Computed properties of Nb5Cr4 (I4/mmm)

This crystal was built from V5Cr4 (I4/mmm) by replacing V by Nb.

Method
We optimised the atoms and lattice with plane-wave r2SCAN in VASP, keeping the symmetry. For comparison we relaxed it with PBEsol (VASP) and the machine-learned potential SevenNet-0.

Computing times, on virtual CPUs of a shared Intel Xeon server
Method | k-points | One run
r2SCAN (VASP) | 11×11×11 | not given
r2SCAN (GPAW) | 11×11×11 | 14 min on 8 CPUs
PBEsol (VASP) | 11×11×11 | not given
SevenNet-0 | n/a | under 1 s on 1 CPU
One run is the wall time to compute the 9-atom cell from scratch, at fixed geometry with those k-points, plus any analysis of its bands, orbitals and charges, which differs between methods.

The properties listed below are for a state with no moment on Cr. The density of states is a broadened average over interpolated bands, and can be 20% or more from the value at the Fermi level itself.

Properties
Property | Method and value
Formation energy (eV/atom) | r2SCAN gives 0.205, PBEsol gives 0.082, SevenNet-0 gives 0.128
Volume per atom (Å³) | r2SCAN gives 15.05, PBEsol gives 14.69, SevenNet-0 gives 15.51
Density of states at E_F (states/eV per atom) | r2SCAN gives 0.78, PBEsol gives 0.79

It has no band gap in r2SCAN, and the states at the Fermi level are mainly Cr d and Nb d.

Stability
At 0 K, SevenNet-0 finds it unstable against strain. In r2SCAN it is unstable against its elements.

Structure
data_Nb5Cr4
_symmetry_space_group_name_H-M 'I4/mmm'
_symmetry_Int_Tables_number 139
_cell_length_a 9.37
_cell_length_b 9.37
_cell_length_c 3.085
_cell_angle_alpha 90
_cell_angle_beta 90
_cell_angle_gamma 90
loop_
_atom_site_label
_atom_site_fract_x
_atom_site_fract_y
_atom_site_fract_z
Nb1 0 0 0
Nb2 0 0.3197 0
Cr1 0.3288 0.3288 0